Relaxed structures: La3Al4Si6

One point defect at a time was put into La3Al4Si6: Al vacancy (site 1 of 2); La vacancy (12-fold site). The perfect cell has 52 atoms. Its lattice was held, and the atoms relaxed.

A neutral Al vacancy (site 1 of 2) in La3Al4Si6 (P-3m1), 52-atom cell, relaxed in r2SCAN:
{"group": "P3m1", "cell": {"a": 8.386, "c": 18.587}, "sites": [["Al", "1a", 0, 0, 0.7586], ["Al", "1b", "1/3", "2/3", 0.2421], ["Al", "1b", "1/3", "2/3", 0.86], ["Al", "3d", 0.3207, 0.1604, 0.2383], ["Al", "3d", 0.3338, 0.1669, 0.8591], ["Al", "3d", 0.5002, 0.0003, 0.7593], ["Al", "3d", 0.5061, 0.0122, 0.1386], ["La", "1c", "2/3", "1/3", 0.0043], ["La", "1c", "2/3", "1/3", 0.3852], ["La", "1c", "2/3", "1/3", 0.6133], ["La", "3d", 0.1658, 0.3316, 0.0021], ["La", "3d", 0.1658, 0.3316, 0.386], ["La", "3d", 0.1669, 0.3337, 0.6135], ["Si", "1a", 0, 0, 0.2849], ["Si", "1a", 0, 0, 0.5047], ["Si", "1a", 0, 0, 0.8956], ["Si", "1b", "1/3", "2/3", 0.1047], ["Si", "1b", "1/3", "2/3", 0.4957], ["Si", "1b", "1/3", "2/3", 0.7229], ["Si", "3d", 0.0001, 0.5001, 0.5031], ["Si", "3d", 0.3215, 0.1607, 0.1035], ["Si", "3d", 0.3333, 0.1666, 0.4967], ["Si", "3d", 0.3336, 0.1668, 0.7225], ["Si", "3d", 0.5002, 0.0004, 0.8968], ["Si", "3d", 0.5014, 0.0029, 0.2764]]}

A neutral Al vacancy (site 1 of 2) in La3Al4Si6 (P-3m1), 52-atom cell, relaxed in PBEsol:
{"group": "P3m1", "cell": {"a": 8.351, "c": 18.226}, "sites": [["Al", "1b", "1/3", "2/3", 0.7568], ["Al", "1c", "2/3", "1/3", 0.2436], ["Al", "1c", "2/3", "1/3", 0.8608], ["Al", "3d", 0.1664, 0.3328, 0.8597], ["Al", "3d", 0.1723, 0.3445, 0.2407], ["Al", "3d", 0.3208, 0.1604, 0.1372], ["Al", "3d", 0.3329, 0.1664, 0.7575], ["La", "1a", 0, 0, 0.0038], ["La", "1a", 0, 0, 0.3851], ["La", "1a", 0, 0, 0.6136], ["La", "3d", 0.0004, 0.5002, 0.0011], ["La", "3d", 0.0008, 0.5004, 0.386], ["La", "3d", 0.5002, 0.0004, 0.6138], ["Si", "1b", "1/3", "2/3", 0.2871], ["Si", "1b", "1/3", "2/3", 0.5044], ["Si", "1b", "1/3", "2/3", 0.8966], ["Si", "1c", "2/3", "1/3", 0.1036], ["Si", "1c", "2/3", "1/3", 0.4959], ["Si", "1c", "2/3", "1/3", 0.7207], ["Si", "3d", 0.1665, 0.3331, 0.72], ["Si", "3d", 0.1666, 0.3333, 0.4966], ["Si", "3d", 0.1759, 0.3518, 0.1035], ["Si", "3d", 0.3306, 0.1653, 0.2787], ["Si", "3d", 0.3324, 0.1662, 0.898], ["Si", "3d", 0.3334, 0.1667, 0.5032]]}

A neutral La vacancy (12-fold site) in La3Al4Si6 (P-3m1), 52-atom cell, relaxed in r2SCAN:
{"group": "P3m1", "cell": {"a": 8.386, "c": 18.587}, "sites": [["Al", "1b", "1/3", "2/3", 0.1418], ["Al", "1b", "1/3", "2/3", 0.7584], ["Al", "1c", "2/3", "1/3", 0.2395], ["Al", "1c", "2/3", "1/3", 0.8597], ["Al", "3d", 0.1644, 0.3287, 0.2441], ["Al", "3d", 0.1665, 0.333, 0.8591], ["Al", "3d", 0.3329, 0.1665, 0.7588], ["Al", "3d", 0.3364, 0.1682, 0.1418], ["La", "1a", 0, 0, 0.0007], ["La", "1a", 0, 0, 0.6152], ["La", "3d", 0.0006, 0.5003, 0.9999], ["La", "3d", 0.5002, 0.0005, 0.6149], ["La", "3d", 0.5003, 0.0006, 0.3857], ["Si", "1b", "1/3", "2/3", 0.2778], ["Si", "1b", "1/3", "2/3", 0.5068], ["Si", "1b", "1/3", "2/3", 0.8948], ["Si", "1c", "2/3", "1/3", 0.0999], ["Si", "1c", "2/3", "1/3", 0.4967], ["Si", "1c", "2/3", "1/3", 0.7231], ["Si", "3d", 0.1644, 0.3288, 0.491], ["Si", "3d", 0.1665, 0.3329, 0.7223], ["Si", "3d", 0.1667, 0.3335, 0.1046], ["Si", "3d", 0.3329, 0.1665, 0.8953], ["Si", "3d", 0.3339, 0.1669, 0.2781], ["Si", "3d", 0.336, 0.168, 0.5039]]}

A neutral La vacancy (12-fold site) in La3Al4Si6 (P-3m1), 52-atom cell, relaxed in PBEsol:
{"group": "P3m1", "cell": {"a": 8.351, "c": 18.226}, "sites": [["Al", "1b", "1/3", "2/3", 0.1412], ["Al", "1b", "1/3", "2/3", 0.7564], ["Al", "1c", "2/3", "1/3", 0.2428], ["Al", "1c", "2/3", "1/3", 0.8601], ["Al", "3d", 0.1647, 0.3293, 0.2459], ["Al", "3d", 0.1666, 0.3331, 0.8595], ["Al", "3d", 0.333, 0.1665, 0.7568], ["Al", "3d", 0.3361, 0.1681, 0.1419], ["La", "1a", 0, 0, 0.0007], ["La", "1a", 0, 0, 0.6146], ["La", "3d", 0.0006, 0.5003, 0.0001], ["La", "3d", 0.5001, 0.0001, 0.6144], ["La", "3d", 0.5004, 0.0008, 0.3856], ["Si", "1b", "1/3", "2/3", 0.28], ["Si", "1b", "1/3", "2/3", 0.5056], ["Si", "1b", "1/3", "2/3", 0.8961], ["Si", "1c", "2/3", "1/3", 0.0996], ["Si", "1c", "2/3", "1/3", 0.4972], ["Si", "1c", "2/3", "1/3", 0.7204], ["Si", "3d", 0.1648, 0.3296, 0.4913], ["Si", "3d", 0.1665, 0.333, 0.7197], ["Si", "3d", 0.1666, 0.3331, 0.1035], ["Si", "3d", 0.3321, 0.1661, 0.2817], ["Si", "3d", 0.333, 0.1665, 0.8966], ["Si", "3d", 0.3352, 0.1676, 0.5026]]}
